Relaxed structures: Ga2Al3As4Sb

One point defect at a time was put into Ga2Al3As4Sb: Al vacancy (site 1 of 3); As-on-Al antisite (site 1 of 3); F interstitial. The perfect cell has 30 atoms. Its lattice was held, and the atoms relaxed.

A neutral Al vacancy (site 1 of 3) in Ga2Al3As4Sb (Imm2), 30-atom cell, relaxed in r2SCAN:
29
Lattice="4.0866 4.0855 0 4.0866 -8.171 0 2.0433 2.0427 -14.3942" pbc="T T T"
Al 6.144 -2.067 -14.276
Al 6.116 2.067 -14.276
As 6.13 -4.13 -12.976
As 6.13 4.13 -12.976
As 6.13 0 -12.898
Al 4.047 0.013 -11.571
Al 8.213 -0.013 -11.571
Al 4.087 4.085 -11.616
As 4.087 -2.043 -10.155
As 8.171 -2.049 -10.156
As 4.088 2.049 -10.156
Ga 6.131 -2.043 -8.768
Ga 2.043 2.043 -8.767
Ga 6.128 2.043 -8.768
As 6.127 -4.083 -7.337
As 2.046 -0.002 -7.337
As 6.13 0 -7.341
Al 4.083 -4.089 -5.946
Al 4.09 0.003 -5.946
Al 4.087 4.085 -5.944
Sb 4.087 -6.126 -4.283
Sb 4.087 -2.043 -4.288
Sb 4.086 2.041 -4.283
Ga 6.14 -2.085 -2.618
Ga 2.034 -2 -2.618
Ga 2.043 2.043 -2.573
As 6.13 0 -1.309
As 6.166 -4.089 -1.223
As 2.007 0.004 -1.223

A neutral Al vacancy (site 1 of 3) in Ga2Al3As4Sb (Imm2), 30-atom cell, relaxed in PBEsol:
29
Lattice="4.0828 4.0808 0 4.0828 -8.1616 0 2.0414 2.0404 -14.3616" pbc="T T T"
Al 6.144 -2.073 -14.239
Al 6.104 2.073 -14.239
As 6.125 -4.213 -13.04
As 6.124 4.213 -13.04
As 6.124 0 -12.871
Al 4.02 0.017 -11.575
Al 8.229 -0.017 -11.575
Al 4.083 4.081 -11.648
As 8.162 -2.056 -10.157
As 4.083 -2.04 -10.157
As 4.086 2.056 -10.157
Ga 6.125 -2.037 -8.764
Ga 2.041 2.04 -8.763
Ga 6.124 2.037 -8.764
As 6.121 -4.075 -7.326
As 2.045 -0.005 -7.326
As 6.124 0 -7.328
Al 4.079 -4.081 -5.926
Al 4.087 0.001 -5.926
Al 4.083 4.081 -5.919
Sb 4.098 -6.115 -4.243
Sb 4.083 -2.04 -4.247
Sb 4.067 2.034 -4.243
Ga 6.14 -2.107 -2.579
Ga 2.026 -1.974 -2.579
Ga 2.041 2.04 -2.499
As 6.124 0 -1.303
As 6.247 -4.083 -1.128
As 1.919 0.002 -1.128

A neutral As-on-Al antisite (site 1 of 3) in Ga2Al3As4Sb (Imm2), 30-atom cell, relaxed in r2SCAN:
30
Lattice="4.0866 4.0855 0 4.0866 -8.171 0 2.0433 2.0427 -14.3942" pbc="T T T"
Al 6.109 -2.021 -14.302
As 2.043 2.043 -14.3
Al 6.15 2.021 -14.302
As 6.13 0 -12.904
As 6.127 -3.966 -12.82
As 6.132 3.966 -12.82
Al 4.105 -0.009 -11.492
Al 8.155 0.009 -11.492
Al 4.087 4.085 -11.475
As 4.087 -2.043 -10.102
As 8.179 -2.036 -10.115
As 4.081 2.036 -10.115
Ga 6.134 -2.049 -8.722
Ga 2.043 2.043 -8.725
Ga 6.126 2.049 -8.722
As 6.136 -4.092 -7.329
As 2.037 0.006 -7.329
As 6.13 0 -7.33
Al 4.092 -4.091 -5.953
Al 4.081 0.005 -5.953
Al 4.087 4.085 -5.948
Sb 4.075 -6.132 -4.322
Sb 4.087 -2.043 -4.34
Sb 4.099 2.047 -4.322
Ga 2.057 -2.065 -2.727
Ga 6.116 -2.021 -2.727
Ga 2.043 2.043 -2.748
As 6.019 -4.083 -1.383
As 2.154 -0.002 -1.383
As 6.13 0 -1.304

A neutral As-on-Al antisite (site 1 of 3) in Ga2Al3As4Sb (Imm2), 30-atom cell, relaxed in PBEsol:
30
Lattice="4.0828 4.0808 0 4.0828 -8.1616 0 2.0414 2.0404 -14.3616" pbc="T T T"
Al 6.104 -2.021 -14.271
As 2.041 2.04 -14.269
Al 6.144 2.021 -14.271
As 6.124 0 -12.877
As 6.12 -3.975 -12.798
As 6.128 3.975 -12.798
Al 4.103 -0.007 -11.467
Al 8.146 0.007 -11.467
Al 4.083 4.081 -11.451
As 4.083 -2.04 -10.08
As 8.169 -2.034 -10.09
As 4.079 2.034 -10.09
Ga 6.127 -2.047 -8.702
Ga 2.041 2.04 -8.706
Ga 6.121 2.047 -8.702
As 6.13 -4.087 -7.314
As 2.035 0.006 -7.314
As 6.124 0 -7.316
Al 4.088 -4.086 -5.939
Al 4.078 0.005 -5.939
Al 4.083 4.081 -5.932
Sb 4.071 -6.123 -4.309
Sb 4.083 -2.04 -4.327
Sb 4.095 2.043 -4.309
Ga 2.055 -2.062 -2.719
Ga 6.11 -2.019 -2.719
Ga 2.041 2.04 -2.739
As 6.021 -4.078 -1.375
As 2.145 -0.002 -1.375
As 6.124 0 -1.305

A neutral F interstitial in Ga2Al3As4Sb (Imm2), 30-atom cell, relaxed in r2SCAN:
31
Lattice="4.0866 4.0855 0 4.0866 -8.171 0 2.0433 2.0427 -14.3942" pbc="T T T"
Al 6.096 -1.964 -14.291
Al 10.151 -1.977 -14.273
Al 6.032 2.095 -14.291
As 6.064 -4.006 -12.916
As 6.064 0.066 -12.907
As 6.064 4.138 -12.916
Al 8.107 -4.02 -11.539
Al 4.018 0.04 -11.534
Al 8.11 0.091 -11.534
As 8.129 -1.967 -10.183
As 3.999 2.099 -10.183
As 4.021 -1.977 -10.14
Ga 6.064 -6.062 -8.773
Ga 6.108 -1.989 -8.781
Ga 6.02 2.121 -8.781
As 6.127 -4.048 -7.37
As 1.914 0.094 -7.37
As 6.064 0.066 -7.411
F 4.021 -1.977 -6.933
Al 4.032 -3.658 -6.137
Al 4.01 -0.296 -6.137
Al 8.107 -4.02 -5.938
Sb 4.003 -5.914 -4.37
Sb 4.038 1.96 -4.37
Sb 4.021 -1.977 -4
Ga 6.064 -6.062 -2.763
Ga 1.87 -1.993 -2.599
Ga 6.171 -1.96 -2.599
As 6.101 -4.05 -1.29
As 1.941 0.096 -1.29
As 6.064 0.066 -1.21

A neutral F interstitial in Ga2Al3As4Sb (Imm2), 30-atom cell, relaxed in PBEsol:
31
Lattice="4.0828 4.0808 0 4.0828 -8.1616 0 2.0414 2.0404 -14.3616" pbc="T T T"
Al 6.096 -1.959 -14.264
Al 6.021 2.091 -14.264
Al 10.141 -1.975 -14.24
As 6.058 -3.999 -12.889
As 6.058 0.066 -12.878
As 6.059 4.131 -12.889
Al 8.1 -4.015 -11.512
Al 4.014 0.036 -11.506
Al 8.103 0.095 -11.506
As 8.121 -1.963 -10.158
As 3.995 2.095 -10.158
As 4.017 -1.975 -10.107
Ga 6.058 -6.055 -8.752
Ga 6.104 -1.989 -8.754
Ga 6.013 2.12 -8.754
As 6.123 -4.046 -7.35
As 1.911 0.096 -7.35
As 6.058 0.066 -7.39
F 4.017 -1.975 -6.931
Al 4.029 -3.659 -6.11
Al 4.004 -0.29 -6.11
Al 8.1 -4.015 -5.91
Sb 3.999 -5.895 -4.371
Sb 4.035 1.946 -4.371
Sb 4.017 -1.975 -3.988
Ga 6.058 -6.055 -2.768
Ga 1.86 -1.993 -2.595
Ga 6.174 -1.956 -2.595
As 6.098 -4.049 -1.299
As 1.935 0.1 -1.299
As 6.058 0.066 -1.209
